Ir6SiGe (I-42m)

Ir6SiGe was derived from Ir3Si (I4/mcm) by replacing 50% of the Si by Ge in an ordered pattern.

Method
r2SCAN: meta-GGA DFT (our DFT code), gave the structure
HSE06: hybrid DFT (our DFT code), relaxed for itself
PBEsol: plane-wave DFT (our DFT code), relaxed for itself

Computing times, on virtual CPUs of a shared AMD EPYC server
Method | k-points | One run
r2SCAN (our DFT code) | 9×9×9 | 88 s on 1 CPU
r2SCAN (VASP) | 9×9×9 | not given
PBEsol (our DFT code) | 9×9×9 | 57 s on 1 CPU
rSCAN (VASP) | 9×9×9 | not given
HSE06 (our DFT code) | 7×7×7 | 63 s on 6 CPUs
One run is the wall time to compute the 8-atom cell from scratch, at fixed geometry with those k-points, plus any analysis of its bands, orbitals and charges, which differs between methods.

HSE06 tends to make a metal's bands too wide and its moments too large, so a GGA is often nearer to measurement. The density of states is a broadened average over interpolated bands, and can be 20% or more from the value at the Fermi level itself.

Structure
The crystal is tetragonal (I-42m). Its primitive cell in JSON:
{"lattice_angstrom": [[-2.6322, 2.6322, 4.04], [2.6322, -2.6322, 4.04], [2.6322, 2.6322, -4.04]], "species": ["Ge", "Si", "Ir", "Ir", "Ir", "Ir", "Ir", "Ir"], "fractional": [[0.75, 0.25, 0.5], [0.25, 0.75, 0.5], [0.25, 0.25, 0.0], [0.75, 0.75, 0.0], [0.6813, 0.1813, 0.8708], [0.3106, 0.8106, 0.1292], [0.1894, 0.3187, 0.5], [0.8187, 0.6894, 0.5]]}

Properties
Formation energy (eV/atom): r2SCAN gives −0.239, HSE06 gives −0.360, PBEsol gives −0.253
Volume per atom (Å³): r2SCAN gives 14.00, HSE06 gives 13.80, PBEsol gives 13.86
Bulk modulus (GPa): HSE06 gives 333, PBEsol gives 322
Density of states within 0.4 eV of E_F (states/eV per atom): r2SCAN gives 0.56, HSE06 gives 0.40, PBEsol gives 0.60

It has no band gap in r2SCAN, and the states at the Fermi level are mainly Ir d. It has none in HSE06 either.

Stability
At 0 K, r2SCAN finds no imaginary vibration at the zone centre.